Orthorhombic Cs2TlAs from first principles

The starting structure is a calculated one from the Alexandria database (agm005656022).

How was it computed?
Structure relaxed by r2SCAN in the program VASP. Relaxed separately: the hybrid HSE06 (VASP) and PBEsol (VASP).

Computing times, on virtual CPUs of a shared Intel Xeon server
Method | k-points | One run
r2SCAN (VASP) | 7×6×6 | not given
r2SCAN (GPAW) | 7×6×6 | 2.6 min on 4 CPUs
PBEsol (VASP) | 7×6×6 | not given
rSCAN (GPAW) | 7×6×6 | 6.2 min on 2 CPUs
v2-sregTM (VASP) | 7×6×6 | not given
HSE06 (VASP) | 4×3×3 | not given
CAM-B3LYP (VASP) | 4×3×3 | not given
RPA@r2SCAN (VASP) | n/a | not given
One run is the wall time to compute the 4-atom cell from scratch, at fixed geometry with those k-points, plus any analysis of its bands, orbitals and charges, which differs between methods. Semilocal runs correct the energies, forces and stresses of HSE06 (VASP) and CAM-B3LYP (VASP) for a coarse k-mesh, and a single run's time leaves them out. The RPA's time for a cell covers about twenty starts of its program, on the primitive cell and several k-meshes, which count as one run.

Spin-orbit coupling is left out of the properties listed below, though the crystal holds Tl. The HSE06 k-mesh is coarse, which can put its gap about 0.05 eV off.

Where are the atoms?
The crystal is orthorhombic (Amm2). Its primitive cell in POSCAR format:
Cs2TlAs
1.0
4.4637 0 0
0 2.8543 6.9853
0 -2.8543 6.9853
As Cs Tl
1 2 1
Direct
0.5 0.4234 0.4234
0 0.0009 0.0009
0.5 0.7015 0.7015
0 0.3019 0.3019

What does the calculation predict?
Property | Method and value
Band gap (eV) | r2SCAN gives 0.47, HSE06 gives 0.70, PBEsol gives 0.30
Formation energy (eV/atom) | r2SCAN gives −0.429, HSE06 gives −0.334, PBEsol gives −0.299
Volume per atom (Å³) | r2SCAN gives 44.50, HSE06 gives 45.02, PBEsol gives 42.51
Harmonic-mean electron mass (m_e) | r2SCAN gives 0.675, HSE06 gives 0.614, PBEsol gives 0.537
Harmonic-mean hole mass (m_e) | r2SCAN gives 2.37, HSE06 gives 1.79
Highest TO phonon at Γ (cm⁻¹) | PBEsol gives 152

In r2SCAN the gap is direct; the valence edge is mainly As p; the conduction edge is mainly Tl p and As p. CAM-B3LYP typically makes a semiconductor's gap 2.5 eV too wide. The hybrid CAM-B3LYP in the program VASP disagrees on the band gap, giving 2.88 eV.

What is known of its stability?
At 0 K, r2SCAN finds almost no stiffness against one strain. The RPA's numerical error is about 5 meV per atom in a crystal with a clear gap and 15 in one without, or at times three times that, so it doesn't resolve smaller differences. In RPA@r2SCAN (VASP), at the r2SCAN geometry, this crystal's formation energy from the elements is −0.387 eV/atom.